Relaxed structures: ScBi4SbTe9

Sheets with different numbers of layers were taken from layered ScBi4SbTe9, stacked as in the bulk. Each sheet stands free in vacuum, and its atoms and in-plane lattice relaxed.

A sheet of ScBi4SbTe9 (Cm), 1 layer, relaxed in r2SCAN+D3(BJ):
15
Lattice="11.4513 -0.0004 0 -0.8089 4.2279 0 0 0 20.7066" pbc="T T F"
Te 4.899 0.937 6.56
Te 0.726 2.33 6.573
Te 8.254 3.77 6.674
Bi 2.437 0.466 8.269
Sb 9.813 1.877 8.323
Bi 5.724 3.286 8.349
Te 7.385 1.413 10.322
Te 0.072 0.014 10.429
Te 3.185 2.801 10.379
Sc 0.845 2.353 12.182
Bi 4.885 0.935 12.462
Bi 8.221 3.764 12.457
Te 2.296 0.439 13.83
Te 10.016 1.916 13.999
Te 5.738 3.289 14.172

A sheet of ScBi4SbTe9 (Cm), 1 layer, relaxed in rVV10:
15
Lattice="11.628 -0.0013 0 -0.8217 4.2949 0 0 0 20.7066" pbc="T T F"
Te 4.98 0.953 6.492
Te 0.737 2.367 6.503
Te 8.374 3.828 6.607
Bi 2.477 0.474 8.224
Sb 9.961 1.906 8.291
Bi 5.81 3.338 8.316
Te 7.495 1.434 10.335
Te 0.083 0.016 10.44
Te 3.226 2.843 10.387
Sc 0.86 2.391 12.208
Bi 4.958 0.949 12.504
Bi 8.352 3.824 12.502
Te 2.303 0.441 13.872
Te 10.2 1.951 14.057
Te 5.828 3.341 14.244

A sheet of ScBi4SbTe9 (Cm), 2 layers, relaxed in r2SCAN+D3(BJ):
30
Lattice="11.4644 -0.0009 0 -0.81 4.2337 0 0 0 31.0675" pbc="T T F"
Te 4.896 0.937 6.495
Te 0.719 2.332 6.516
Te 8.258 3.774 6.614
Bi 2.431 0.465 8.208
Sb 9.816 1.878 8.26
Bi 5.72 3.289 8.278
Te 7.377 1.411 10.255
Te 3.184 2.804 10.317
Te 0.073 0.014 10.362
Sc 0.842 2.355 12.115
Bi 4.881 0.934 12.393
Bi 8.223 3.768 12.364
Te 2.287 0.438 13.766
Te 10.016 1.916 13.908
Te 5.748 3.294 14.099
Te 3.266 2.819 16.989
Te 10.569 4.217 17.015
Te 7.452 1.426 17.113
Bi 0.814 2.35 18.708
Bi 4.911 0.94 18.77
Sb 8.196 3.762 18.769
Te 5.764 3.297 20.745
Te 2.371 0.454 20.809
Te 9.909 1.896 20.86
Sc 0.032 0.006 22.613
Bi 7.415 1.419 22.878
Bi 3.265 2.819 22.887
Te 0.675 2.323 24.256
Te 8.399 3.801 24.42
Te 4.929 0.943 24.592

A sheet of ScBi4SbTe9 (Cm), 2 layers, relaxed in rVV10:
30
Lattice="11.6674 -0.0018 0 -0.8247 4.3103 0 0 0 31.0675" pbc="T T F"
Te 4.986 0.954 6.461
Te 0.726 2.373 6.478
Te 8.397 3.841 6.583
Bi 2.472 0.473 8.192
Sb 9.985 1.91 8.256
Bi 5.816 3.347 8.275
Te 7.501 1.435 10.295
Te 0.09 0.017 10.407
Te 3.229 2.852 10.35
Sc 0.86 2.399 12.169
Bi 8.372 3.836 12.428
Bi 4.964 0.95 12.456
Te 2.306 0.441 13.842
Te 10.215 1.954 13.993
Te 5.851 3.354 14.2
Te 3.324 2.87 16.893
Te 10.764 4.293 16.922
Te 7.575 1.449 17.011
Bi 0.834 2.394 18.648
Bi 4.996 0.956 18.708
Sb 8.339 3.829 18.707
Te 5.861 3.355 20.728
Te 2.406 0.46 20.793
Te 10.094 1.931 20.842
Sc 0.036 0.007 22.611
Bi 7.553 1.445 22.89
Bi 3.324 2.87 22.901
Te 0.66 2.36 24.264
Te 8.577 3.875 24.442
Te 5.022 0.961 24.629
